Trigonal Y3InAl4O12 from first principles

Y3InAl4O12 was modelled from GaAlO3 (R32; itself made from Al2O3 by substitution) by replacing Ga by In, then replacing 75% of the In by Y in an ordered pattern.

How was it computed?
VASP relaxed the cell in PBEsol, with PBE PAW potentials (O, Al, Y_sv, In_d), a 520 eV cutoff, Gaussian smearing of 0.02 eV. A copy was also relaxed with the machine-learned potential MACE-MPA-0.

Computing times, on virtual CPUs of a shared server
Method | k-points | One run
PBEsol (VASP) | 4×4×4 | 4.5 min on 1 CPU
MACE-MPA-0 | n/a | under 1 s on 1 CPU
One run is the wall time to compute the 20-atom cell from scratch, at fixed geometry with those k-points, plus any analysis of its bands, orbitals and charges, which differs between methods.

What does the calculation predict?
Property | PBEsol | MACE-MPA-0
Band gap (eV) | 3.57 | n/a
Formation energy (eV/atom) | −3.002 | −3.022
Volume per atom (Å³) | 11.12 | 11.49
Bulk modulus (GPa) | n/a | 174
Harmonic-mean electron mass (m_e) | 0.429 | n/a

In PBEsol the gap is indirect; the valence edge is mainly O p.

What is known of its stability?
At 0 K, MACE-MPA-0 finds no imaginary vibration in a supercell of 80 atoms. Its PBEsol energy of mixing from InAlO3 and YAlO3 in the R32 structure is −3 meV/atom.

Where are the atoms?
Trigonal, R3 (No. 146, hexagonal axes), with a = 5.302 Å, c = 27.394 Å
O 9b (0.0680, 0.4019, 0.1671), 9b (0.0181, 0.2734, 0.0001), 9b (0.3261, 0.3323, 0.0829), 9b (0.0037, 0.6584, 0.2514)
Al 3a (0, 0, 0.5509), 3a (0, 0, 0.0524), 3a (0, 0, 0.9500), 3a (0, 0, 0.4483)
Y 3a (0, 0, 0.8034), 3a (0, 0, 0.6902), 3a (0, 0, 0.1964)
In 3a (0, 0, 0.3043)

Y has 6 O at 2.13 to 2.43 Å; Al has 6 O at 1.94 to 2.01 Å; In has 6 O at 2.07 to 2.33 Å.